Relaxed structures: In4Ga4Se7Te

In In4Ga4Se7Te, every In atom was replaced by Cu or Ag. Each began in the structure of In4Ga4Se7Te, and the atoms and the lattice relaxed within its symmetry.

In4Ga4Se7Te (P3m1), relaxed in rev-vdW-DF2 (VASP):
{"group": "P3m1", "cell": {"a": 3.962, "c": 33.034}, "sites": [["Ga", "1a", 0, 0, 0.2925], ["Ga", "1a", 0, 0, 0.7128], ["Ga", "1b", "1/3", "2/3", 0.4533], ["Ga", "1b", "1/3", "2/3", 0.9599], ["In", "1a", 0, 0, 0.2127], ["In", "1a", 0, 0, 0.7923], ["In", "1b", "1/3", "2/3", 0.0397], ["In", "1b", "1/3", "2/3", 0.5331], ["Se", "1b", "1/3", "2/3", 0.1724], ["Se", "1b", "1/3", "2/3", 0.3263], ["Se", "1b", "1/3", "2/3", 0.8328], ["Se", "1c", "2/3", "1/3", 0.0803], ["Se", "1c", "2/3", "1/3", 0.4197], ["Se", "1c", "2/3", "1/3", 0.5738], ["Se", "1c", "2/3", "1/3", 0.9262], ["Te", "1b", "1/3", "2/3", 0.6721]]}

Ag4Ga4Se7Te (P3m1), held on the lattice of In4Ga4Se7Te, relaxed in rev-vdW-DF2 (VASP):
{"group": "P3m1", "cell": {"a": 3.963, "c": 33.029}, "sites": [["Ag", "1a", 0, 0, 0.1719], ["Ag", "1a", 0, 0, 0.8077], ["Ag", "1b", "1/3", "2/3", 0.0332], ["Ag", "1b", "1/3", "2/3", 0.5675], ["Ga", "1a", 0, 0, 0.2485], ["Ga", "1a", 0, 0, 0.7307], ["Ga", "1b", "1/3", "2/3", 0.4906], ["Ga", "1b", "1/3", "2/3", 0.9568], ["Se", "1b", "1/3", "2/3", 0.1348], ["Se", "1b", "1/3", "2/3", 0.2827], ["Se", "1b", "1/3", "2/3", 0.8375], ["Se", "1c", "2/3", "1/3", 0.0705], ["Se", "1c", "2/3", "1/3", 0.4565], ["Se", "1c", "2/3", "1/3", 0.5986], ["Se", "1c", "2/3", "1/3", 0.9229], ["Te", "1b", "1/3", "2/3", 0.6896]]}
